Computed properties of HfTi5Ge4 (P4/m)

This crystal was built from Hf3Si2 (P4/mbm) by replacing 83.3% of the Hf by Ti in an ordered pattern, then replacing Si by Ge.

We optimised the atoms and lattice with plane-wave r2SCAN in VASP, keeping the symmetry. We then ran RPA@r2SCAN (VASP) on the result. For comparison we relaxed it with PBEsol (Quantum ESPRESSO) and the machine-learned potential PET-OMat-S.

Computing times, on virtual CPUs of a shared Intel Xeon server
Method | k-points | One run
r2SCAN (VASP) | 5×5×9 | not given
PBEsol (Quantum ESPRESSO) | 5×5×9 | 3.5 min on 8 CPUs
SCAN (GPAW) | 5×5×9 | not given
mBEEF (VASP) | 5×5×9 | not given
RPA@r2SCAN (VASP) | n/a | not given
PET-OMat-S | n/a | under 1 s on 1 CPU
One run is the wall time to compute the 10-atom cell from scratch, at fixed geometry with those k-points, plus any analysis of its bands, orbitals and charges, which differs between methods. The RPA's time for a cell covers about twenty starts of its program, on the primitive cell and several k-meshes, which count as one run.

The RPA's numerical error is about 5 meV per atom in a crystal with a clear gap and 15 in one without, or at times three times that, so it doesn't resolve smaller differences. The density of states is a broadened average over interpolated bands, and can be 20% or more from the value at the Fermi level itself.

The crystal is tetragonal, P4/m (No. 83), with a = 6.884 Å, c = 3.473 Å. Its sites are Ge 4j (0.128, 0.365, 0); Ti 1a (0, 0, 0), 4k (0.330, 0.168, 1/2); Hf 1c (1/2, 1/2, 0).

Property | r2SCAN | PBEsol | RPA@r2SCAN | PET-OMat-S
Formation energy (eV/atom) | −0.702 | −0.723 | −0.655 | −0.649
Volume per atom (Å³) | 16.46 | 16.08 | n/a | 16.68
Bulk modulus (GPa) | n/a | n/a | n/a | 126
Density of states at E_F (states/eV per atom) | 0.75 | 0.81 | n/a | n/a

It has no band gap in r2SCAN, and the states at the Fermi level are mainly Ti d.

At 0 K, PET-OMat-S finds no imaginary vibration in a supercell of 20 atoms.